Relaxed structures: ZrNb3CrN5

In ZrNb3CrN5, every Cr atom was replaced by Al, Fe, Mo or W. Each began in the structure of ZrNb3CrN5, and the atoms and the lattice relaxed within its symmetry.

ZrNb3CrN5 (Imm2), spin-polarized, unstable to distortion according to a learned potential, relaxed in PBEsol (VASP):
{"group": "Imm2", "cell": {"a": 3.08, "b": 4.362, "c": 15.455}, "sites": [["Cr", "2b", 0, 0.5, 0.2083], ["N", "2a", 0, 0, 0.196], ["N", "2a", 0, 0, 0.398], ["N", "2a", 0, 0, 0.612], ["N", "2a", 0, 0, 0.7929], ["N", "2a", 0, 0, 0.9995], ["Nb", "2b", 0, 0.5, 0.0064], ["Nb", "2b", 0, 0.5, 0.5981], ["Nb", "2b", 0, 0.5, 0.7914], ["Zr", "2b", 0, 0.5, 0.3975]]}

ZrNb3AlN5 (Imm2), held on the lattice of ZrNb3CrN5, relaxed in PBEsol (VASP):
{"group": "Imm2", "cell": {"a": 3.08, "b": 4.362, "c": 15.455}, "sites": [["Al", "2b", 0, 0.5, 0.1997], ["N", "2a", 0, 0, 0.1997], ["N", "2a", 0, 0, 0.4046], ["N", "2a", 0, 0, 0.6132], ["N", "2a", 0, 0, 0.7857], ["N", "2a", 0, 0, 0.9976], ["Nb", "2b", 0, 0.5, 0.0057], ["Nb", "2b", 0, 0.5, 0.5968], ["Nb", "2b", 0, 0.5, 0.8017], ["Zr", "2b", 0, 0.5, 0.3952]]}
